Relaxed structures: MoN

In MoN, one Mo atom in 18 was replaced by Cr or W. All runs used one cell of 36 atoms, in which the atoms and the lattice relaxed.

MoN (P3m1), relaxed in r2SCAN+rVV10:
{"group": "P3m1", "cell": {"a": 2.857, "c": 2.835}, "sites": [["Mo", "1a", 0, 0, 0.9998], ["N", "1c", "2/3", "1/3", 0.5002]]}

Cr substituting for Mo in MoN (P3m1), 1 in 18, spin-polarized, relaxed in r2SCAN:
{"group": "R3m", "cell": {"a": 8.581, "c": 16.983}, "sites": [["Cr", "3a", 0, 0, 0.9961], ["Mo", "3a", 0, 0, 0.1634], ["Mo", "3a", 0, 0, 0.3322], ["Mo", "3a", 0, 0, 0.5], ["Mo", "3a", 0, 0, 0.6671], ["Mo", "3a", 0, 0, 0.8349], ["Mo", "18c", 0.0004, 0.3343, 0.8336], ["Mo", "18c", 0.0009, 0.3336, 0.3336], ["N", "9b", 0.1097, 0.5549, 0.7521], ["N", "9b", 0.1104, 0.5552, 0.5817], ["N", "9b", 0.1105, 0.5552, 0.4156], ["N", "9b", 0.1105, 0.5553, 0.2508], ["N", "9b", 0.1105, 0.221, 0.2501], ["N", "9b", 0.1105, 0.2211, 0.4175]]}

Cr substituting for Mo in MoN (P3m1), 1 in 18, spin-polarized, relaxed in PBEsol:
{"group": "R3m", "cell": {"a": 8.515, "c": 16.873}, "sites": [["Cr", "3a", 0, 0, 0.9982], ["Mo", "3a", 0, 0, 0.1636], ["Mo", "3a", 0, 0, 0.3323], ["Mo", "3a", 0, 0, 0.5], ["Mo", "3a", 0, 0, 0.6673], ["Mo", "3a", 0, 0, 0.8355], ["Mo", "18c", 0, 0.3327, 0.1668], ["Mo", "18c", 0.0012, 0.3345, 0.6668], ["N", "9b", 0.1098, 0.2196, 0.9174], ["N", "9b", 0.1101, 0.2202, 0.0831], ["N", "9b", 0.1103, 0.5552, 0.2504], ["N", "9b", 0.1105, 0.5553, 0.4166], ["N", "9b", 0.1108, 0.2217, 0.2498], ["N", "9b", 0.1109, 0.2217, 0.4167]]}

Cr substituting for Mo in MoN (P3m1), 1 in 18, spin-polarized, relaxed in r2SCAN+rVV10:
{"group": "R3m", "cell": {"a": 8.562, "c": 16.963}, "sites": [["Cr", "3a", 0, 0, 0.9957], ["Mo", "3a", 0, 0, 0.1634], ["Mo", "3a", 0, 0, 0.3322], ["Mo", "3a", 0, 0, 0.4999], ["Mo", "3a", 0, 0, 0.667], ["Mo", "3a", 0, 0, 0.8347], ["Mo", "18c", 0.0004, 0.3342, 0.8337], ["Mo", "18c", 0.0007, 0.3335, 0.3337], ["N", "9b", 0.1102, 0.5551, 0.7518], ["N", "9b", 0.1104, 0.5552, 0.4158], ["N", "9b", 0.1104, 0.5552, 0.2507], ["N", "9b", 0.1105, 0.2211, 0.25], ["N", "9b", 0.1106, 0.2212, 0.4174], ["N", "9b", 0.1107, 0.5554, 0.5819]]}

W substituting for Mo in MoN (P3m1), 1 in 18, relaxed in r2SCAN:
{"group": "R3m", "cell": {"a": 8.589, "c": 17.046}, "sites": [["Mo", "3a", 0, 0, 0.1676], ["Mo", "3a", 0, 0, 0.3333], ["Mo", "3a", 0, 0, 0.4998], ["Mo", "3a", 0, 0, 0.6666], ["Mo", "3a", 0, 0, 0.8327], ["Mo", "18c", 0.0001, 0.3329, 0.6666], ["Mo", "18c", 0.0005, 0.3335, 0.5], ["N", "9b", 0.11, 0.22, 0.0816], ["N", "9b", 0.11, 0.22, 0.9182], ["N", "9b", 0.1106, 0.5553, 0.9161], ["N", "9b", 0.1109, 0.2217, 0.5833], ["N", "9b", 0.111, 0.5555, 0.0835], ["N", "9b", 0.1111, 0.2221, 0.7507], ["W", "3a", 0, 0, 0]]}

W substituting for Mo in MoN (P3m1), 1 in 18, relaxed in PBEsol:
{"group": "R3m", "cell": {"a": 8.539, "c": 16.949}, "sites": [["Mo", "3a", 0, 0, 0.0001], ["Mo", "3a", 0, 0, 0.1665], ["Mo", "3a", 0, 0, 0.3332], ["Mo", "3a", 0, 0, 0.4994], ["Mo", "3a", 0, 0, 0.8341], ["Mo", "18c", 0.0004, 0.3335, 0.1666], ["Mo", "18c", 0.0006, 0.3338, 0], ["N", "9b", 0.1102, 0.2204, 0.7487], ["N", "9b", 0.1102, 0.2204, 0.5845], ["N", "9b", 0.1107, 0.5553, 0.583], ["N", "9b", 0.1109, 0.2218, 0.2499], ["N", "9b", 0.111, 0.5555, 0.7502], ["N", "9b", 0.1111, 0.2221, 0.4171], ["W", "3a", 0, 0, 0.6667]]}

W substituting for Mo in MoN (P3m1), 1 in 18, relaxed in r2SCAN+rVV10:
{"group": "R3m", "cell": {"a": 8.569, "c": 17.03}, "sites": [["Mo", "3a", 0, 0, 0.1664], ["Mo", "3a", 0, 0, 0.3332], ["Mo", "3a", 0, 0, 0.4994], ["Mo", "3a", 0, 0, 0.8342], ["Mo", "3a", 0, 0, 0], ["Mo", "18c", 0, 0.3329, 0.3333], ["Mo", "18c", 0.0005, 0.3335, 0.1666], ["N", "9b", 0.11, 0.2201, 0.7484], ["N", "9b", 0.1101, 0.2201, 0.5849], ["N", "9b", 0.1106, 0.5553, 0.5829], ["N", "9b", 0.1109, 0.2218, 0.25], ["N", "9b", 0.111, 0.5555, 0.7502], ["N", "9b", 0.1111, 0.2221, 0.4173], ["W", "3a", 0, 0, 0.6667]]}
